Relaxed structures: TaSi7C8

One point defect at a time was put into TaSi7C8: Si-on-C antisite (site 2 of 8); Si vacancy (site 6 of 7); Ta-on-Si antisite (site 7 of 7). The perfect cell has 32 atoms. Its lattice was held, and the atoms relaxed.

TaSi7C8 (Cm), relaxed in r2SCAN:
{"group": "Cm", "cell": {"a": 21.204, "b": 3.113, "c": 5.434, "beta": 104.66}, "sites": [["C", "2a", 0.1297, 0.5, 0.9878], ["C", "2a", 0.1307, 0, 0.4431], ["C", "2a", 0.25, 0.5, 0.7533], ["C", "2a", 0.2527, 0, 0.2532], ["C", "2a", 0.3732, 0.5, 0.5447], ["C", "2a", 0.3737, 0, 0.0389], ["C", "2a", 0.4914, 0, 0.4854], ["C", "2a", 0.4998, 0.5, 0.9968], ["Si", "2a", 0.094, 0, 0.0858], ["Si", "2a", 0.2213, 0.5, 0.0615], ["Si", "2a", 0.2216, 0, 0.5521], ["Si", "2a", 0.3431, 0.5, 0.844], ["Si", "2a", 0.3449, 0, 0.3467], ["Si", "2a", 0.4665, 0.5, 0.6307], ["Si", "2a", 0.4666, 0, 0.1285], ["Ta", "2a", 0.0931, 0.5, 0.5997]]}

TaSi7C8 (Cm), relaxed in PBEsol:
{"group": "Cm", "cell": {"a": 21.19, "b": 3.11, "c": 5.433, "beta": 104.74}, "sites": [["C", "2a", 0.0003, 0, 0.0029], ["C", "2a", 0.0084, 0.5, 0.5133], ["C", "2a", 0.1263, 0.5, 0.9605], ["C", "2a", 0.1269, 0, 0.4548], ["C", "2a", 0.2475, 0.5, 0.7474], ["C", "2a", 0.2501, 0, 0.2468], ["C", "2a", 0.3693, 0.5, 0.5575], ["C", "2a", 0.3706, 0, 0.0138], ["Si", "2a", 0.0333, 0.5, 0.871], ["Si", "2a", 0.0336, 0, 0.3682], ["Si", "2a", 0.155, 0.5, 0.6533], ["Si", "2a", 0.157, 0, 0.1555], ["Si", "2a", 0.2782, 0.5, 0.448], ["Si", "2a", 0.2789, 0, 0.9394], ["Si", "2a", 0.4065, 0.5, 0.9144], ["Ta", "2a", 0.4068, 0, 0.4015]]}

TaSi7C8 (Cm), relaxed in r2SCAN+SOC:
{"group": "Cm", "cell": {"a": 21.201, "b": 3.113, "c": 5.433, "beta": 104.64}, "sites": [["C", "2a", 0.1297, 0.5, 0.9877], ["C", "2a", 0.1306, 0, 0.4431], ["C", "2a", 0.25, 0.5, 0.7533], ["C", "2a", 0.2527, 0, 0.2532], ["C", "2a", 0.3732, 0.5, 0.5447], ["C", "2a", 0.3737, 0, 0.0388], ["C", "2a", 0.4914, 0, 0.4853], ["C", "2a", 0.4998, 0.5, 0.9967], ["Si", "2a", 0.094, 0, 0.0859], ["Si", "2a", 0.2213, 0.5, 0.0615], ["Si", "2a", 0.2216, 0, 0.5522], ["Si", "2a", 0.3431, 0.5, 0.844], ["Si", "2a", 0.3449, 0, 0.3467], ["Si", "2a", 0.4665, 0.5, 0.6305], ["Si", "2a", 0.4666, 0, 0.1284], ["Ta", "2a", 0.0931, 0.5, 0.5998]]}

A neutral Si-on-C antisite (site 2 of 8) in TaSi7C8 (Cm), 32-atom cell, relaxed in r2SCAN:
32
Lattice="0 -6.2261 0 1.3982 3.113 -5.2509 9.2213 -1.5565 5.2318" pbc="T T T"
C 3.826 -1.624 -3.843
C 3.825 1.625 -3.845
Ta 2.426 -1.363 -2.424
Ta 2.432 1.366 -2.416
C 5.758 -1.528 -1.325
C 5.752 1.527 -1.331
C 3.1 0.003 -1.01
Si 2.995 -3.102 -0.905
Si 7.549 -1.54 -0.819
Si 7.542 1.539 -0.833
Si 4.89 -0.001 -0.571
Si 5.134 -3.114 -0.524
C 0.034 -6.225 0.019
C 10.494 -1.56 0.029
Si 1.956 0.002 0.419
Si 1.626 -3.114 0.756
C 7.619 -4.672 1.046
C 7.597 -1.555 1.069
C 5.029 -6.224 1.331
C 5.069 -3.117 1.374
Si 9.421 -4.673 1.536
Si 9.387 -1.554 1.581
Si 6.835 -6.224 1.814
Si 6.869 -3.116 1.842
Si 4.201 -4.674 2.018
Si 4.203 -1.554 2.015
C 9.632 -6.199 2.565
C 9.631 -3.141 2.559
C 6.951 -6.229 3.734
C 6.99 -3.111 3.747
Si 8.772 -6.224 4.219
Si 8.794 -3.118 4.227

A neutral Si-on-C antisite (site 2 of 8) in TaSi7C8 (Cm), 32-atom cell, relaxed in PBEsol:
32
Lattice="0 -6.219 0 1.3947 3.1095 -5.2506 9.2111 -1.5548 5.2349" pbc="T T T"
Si 2.766 -0.009 -4.258
C 3.799 -1.592 -3.845
Ta 2.467 -1.471 -2.319
Ta 2.593 1.55 -2.262
C 5.739 -1.546 -1.366
C 5.727 1.511 -1.375
C 3.097 0.046 -1.011
Si 7.542 1.534 -0.862
Si 7.547 -1.551 -0.848
Si 5.087 -3.131 -0.588
Si 2.88 -2.941 -0.572
Si 4.892 -0.018 -0.596
C 10.415 -1.562 -0.007
C 0.034 -0.005 0.001
Si 1.924 0.005 0.439
C 7.641 -4.681 1.022
C 7.578 -1.557 1.039
C 5.068 -3.139 1.324
C 2.452 -1.549 1.338
C 5.021 -0.007 1.299
Si 9.465 -4.68 1.541
Si 9.365 -1.545 1.574
Si 6.874 -3.126 1.803
Si 6.832 -0.004 1.783
Si 4.185 -4.679 1.981
Si 4.218 -1.575 1.967
C 9.655 -3.118 2.545
C 9.729 -6.218 2.572
C 6.956 -6.232 3.693
C 6.977 -3.112 3.705
Si 8.787 -6.224 4.192
Si 8.79 -3.116 4.204

A neutral Si-on-C antisite (site 2 of 8) in TaSi7C8 (Cm), 32-atom cell, relaxed in r2SCAN+SOC:
32
Lattice="0 -6.2256 0 1.3987 3.1128 -5.2501 9.2207 -1.5564 5.2299" pbc="T T T"
C 3.824 -1.624 -3.838
C 3.824 1.625 -3.84
Ta 2.428 -1.365 -2.417
Ta 2.435 1.368 -2.408
C 5.758 -1.528 -1.328
C 5.752 1.527 -1.333
C 3.101 0.003 -1.006
Si 2.988 -3.101 -0.894
Si 7.55 -1.54 -0.822
Si 7.543 1.539 -0.835
Si 4.892 -0.001 -0.572
Si 5.131 -3.114 -0.528
C 0.034 -6.225 0.017
C 10.491 -1.56 0.025
Si 1.954 0.002 0.422
Si 1.616 -3.114 0.765
C 7.62 -4.672 1.043
C 7.598 -1.555 1.066
C 5.029 -6.223 1.329
C 5.068 -3.117 1.37
Si 9.423 -4.673 1.533
Si 9.389 -1.554 1.578
Si 6.835 -6.224 1.811
Si 6.868 -3.116 1.838
Si 4.201 -4.673 2.016
Si 4.203 -1.554 2.012
C 9.635 -6.2 2.562
C 9.634 -3.141 2.556
C 6.951 -6.228 3.73
C 6.99 -3.111 3.743
Si 8.772 -6.224 4.215
Si 8.794 -3.118 4.223

A neutral Si vacancy (site 6 of 7) in TaSi7C8 (Cm), 32-atom cell, relaxed in r2SCAN:
31
Lattice="0 -6.2261 0 1.3982 3.113 -5.2509 9.2213 -1.5565 5.2318" pbc="T T T"
C 3.467 -1.557 -3.834
C 3.73 1.557 -3.827
Ta 2.576 1.557 -2.153
Ta 2.64 -1.556 -2.11
C 5.663 1.556 -1.336
C 5.662 -1.556 -1.141
C 3.022 -3.166 -0.938
C 3.017 0.055 -0.934
Si 7.51 1.554 -0.853
Si 7.495 -1.555 -0.848
Si 4.883 -3.13 -0.558
Si 4.881 0.018 -0.553
Si 1.818 -6.208 0.512
Si 1.827 -3.131 0.508
C 7.652 -4.67 1.047
C 7.71 -1.557 1.067
C 5.068 -2.986 1.261
C 5.072 -0.124 1.268
Si 9.482 -4.658 1.522
Si 9.512 -1.569 1.529
Si 6.828 -3.111 1.784
Si 6.834 -0.002 1.788
Si 4.159 -1.555 2.001
C 9.802 -6.218 2.583
C 9.826 -3.123 2.589
C 6.951 -6.225 3.7
C 6.942 -3.115 3.69
Si 8.782 -6.224 4.195
Si 8.774 -3.116 4.172
C 9.211 -4.651 5.204
C 9.198 -1.576 5.204

A neutral Si vacancy (site 6 of 7) in TaSi7C8 (Cm), 32-atom cell, relaxed in PBEsol:
31
Lattice="0 -6.219 0 1.3947 3.1095 -5.2506 9.2111 -1.5548 5.2349" pbc="T T T"
C 3.477 -1.555 -3.823
C 3.725 1.555 -3.826
Ta 2.565 1.555 -2.158
Ta 2.629 -1.553 -2.102
C 5.656 1.554 -1.339
C 5.653 -1.554 -1.14
C 3.016 -3.166 -0.935
C 3.01 0.059 -0.93
Si 7.501 1.553 -0.853
Si 7.489 -1.554 -0.844
Si 4.871 -3.131 -0.562
Si 4.869 0.022 -0.556
Si 1.811 -6.201 0.518
Si 1.821 -3.127 0.514
C 7.643 -4.664 1.046
C 7.702 -1.556 1.067
C 5.059 -2.988 1.262
C 5.065 -0.119 1.269
Si 9.475 -4.652 1.524
Si 9.508 -1.569 1.534
Si 6.824 -3.109 1.785
Si 6.832 -0.002 1.79
Si 4.147 -1.554 2.001
C 9.784 -6.21 2.585
C 9.815 -3.121 2.593
C 6.944 -6.217 3.701
C 6.936 -3.112 3.691
Si 8.774 -6.217 4.199
Si 8.767 -3.112 4.176
C 9.202 -4.647 5.208
C 9.188 -1.573 5.208

A neutral Si vacancy (site 6 of 7) in TaSi7C8 (Cm), 32-atom cell, relaxed in r2SCAN+SOC:
31
Lattice="0 -6.2256 0 1.3987 3.1128 -5.2501 9.2207 -1.5564 5.2299" pbc="T T T"
C 3.468 -1.557 -3.834
C 3.73 1.557 -3.825
Ta 2.576 1.557 -2.154
Ta 2.639 -1.556 -2.111
C 5.663 1.556 -1.336
C 5.662 -1.556 -1.142
C 3.022 -3.165 -0.939
C 3.016 0.054 -0.935
Si 7.511 1.554 -0.854
Si 7.495 -1.555 -0.849
Si 4.882 -3.13 -0.559
Si 4.881 0.017 -0.553
Si 1.818 -6.208 0.512
Si 1.827 -3.131 0.508
C 7.652 -4.669 1.046
C 7.71 -1.557 1.066
C 5.068 -2.985 1.26
C 5.072 -0.125 1.267
Si 9.482 -4.658 1.52
Si 9.512 -1.569 1.528
Si 6.827 -3.111 1.783
Si 6.834 -0.002 1.787
Si 4.158 -1.555 2
C 9.803 -6.217 2.582
C 9.826 -3.123 2.588
C 6.951 -6.224 3.699
C 6.942 -3.115 3.689
Si 8.782 -6.224 4.194
Si 8.774 -3.115 4.171
C 9.211 -4.651 5.202
C 9.198 -1.575 5.202

A neutral Ta-on-Si antisite (site 7 of 7) in TaSi7C8 (Cm), 32-atom cell, relaxed in r2SCAN:
32
Lattice="0 -6.2261 0 1.3982 3.113 -5.2509 9.2213 -1.5565 5.2318" pbc="T T T"
C 1.409 -3.119 -5.23
C 3.769 -1.566 -3.848
C 3.775 1.569 -3.83
Ta 2.62 -1.489 -2.164
Ta 2.54 1.501 -2.204
C 5.493 -1.559 -1.378
C 5.658 1.564 -1.337
C 2.941 -3.139 -0.963
Ta 7.496 -1.558 -0.857
C 3.056 0.037 -0.907
Si 7.496 -4.667 -0.838
Si 4.766 -3.133 -0.59
Si 4.847 0.027 -0.55
C 10.577 -1.558 -0.016
Si 1.866 -6.225 0.521
Si 1.811 -3.114 0.554
C 7.643 -4.667 1.037
C 7.682 -1.558 1.146
C 5.027 -6.224 1.337
C 5 -3.112 1.306
Si 9.476 -4.667 1.562
Si 9.602 -1.572 1.635
Si 6.839 -3.11 1.766
Si 6.858 -0.002 1.782
Si 4.138 -4.667 1.964
Si 4.156 -1.556 1.995
C 9.738 -6.198 2.585
C 9.779 -3.157 2.597
C 7.02 -6.323 3.669
C 7.01 -3.015 3.655
Si 8.822 -6.241 4.208
Si 8.827 -3.107 4.195

A neutral Ta-on-Si antisite (site 7 of 7) in TaSi7C8 (Cm), 32-atom cell, relaxed in PBEsol:
32
Lattice="0 -6.219 0 1.3947 3.1095 -5.2506 9.2111 -1.5548 5.2349" pbc="T T T"
C 1.395 -3.113 -5.225
C 3.758 -1.553 -3.848
C 3.762 1.555 -3.827
Ta 2.534 1.538 -2.191
Ta 2.641 -1.533 -2.134
C 5.46 -1.556 -1.387
C 5.656 1.556 -1.338
C 2.979 -3.148 -0.946
Ta 7.462 -1.551 -0.87
C 3.015 0.043 -0.919
Si 7.493 -4.665 -0.831
Si 4.798 -3.138 -0.575
Si 4.823 0.029 -0.56
C 10.572 -1.554 -0.005
Si 1.836 -6.216 0.539
Si 1.818 -3.112 0.537
C 7.645 -4.661 1.042
C 7.664 -1.556 1.139
C 5.011 -6.218 1.328
C 5.002 -3.11 1.315
Si 9.487 -4.657 1.573
Si 9.532 -1.569 1.61
Si 6.837 -3.117 1.772
Si 6.846 0.008 1.779
Si 4.133 -4.663 1.96
Si 4.152 -1.556 1.996
C 9.735 -6.205 2.588
C 9.795 -3.133 2.602
C 7.009 -6.31 3.668
C 7.014 -3.016 3.658
Si 8.809 -6.236 4.214
Si 8.824 -3.096 4.2

A neutral Ta-on-Si antisite (site 7 of 7) in TaSi7C8 (Cm), 32-atom cell, relaxed in r2SCAN+SOC:
32
Lattice="0 -6.2256 0 1.3987 3.1128 -5.2501 9.2207 -1.5564 5.2299" pbc="T T T"
C 1.409 -3.119 -5.228
C 3.769 -1.566 -3.848
C 3.775 1.569 -3.83
Ta 2.616 -1.49 -2.166
Ta 2.541 1.501 -2.203
C 5.496 -1.559 -1.378
C 5.658 1.563 -1.337
C 2.941 -3.138 -0.965
Ta 7.497 -1.558 -0.856
C 3.055 0.035 -0.909
Si 7.495 -4.666 -0.839
Si 4.767 -3.133 -0.591
Si 4.846 0.026 -0.551
C 10.578 -1.558 -0.017
Si 1.867 -6.225 0.52
Si 1.812 -3.114 0.553
C 7.642 -4.667 1.037
C 7.682 -1.557 1.145
C 5.026 -6.224 1.335
C 5 -3.112 1.305
Si 9.475 -4.667 1.561
Si 9.604 -1.571 1.635
Si 6.839 -3.11 1.765
Si 6.857 -0.002 1.782
Si 4.138 -4.667 1.964
Si 4.156 -1.556 1.994
C 9.739 -6.197 2.585
C 9.777 -3.157 2.596
C 7.019 -6.323 3.668
C 7.009 -3.015 3.654
Si 8.821 -6.24 4.207
Si 8.826 -3.106 4.195
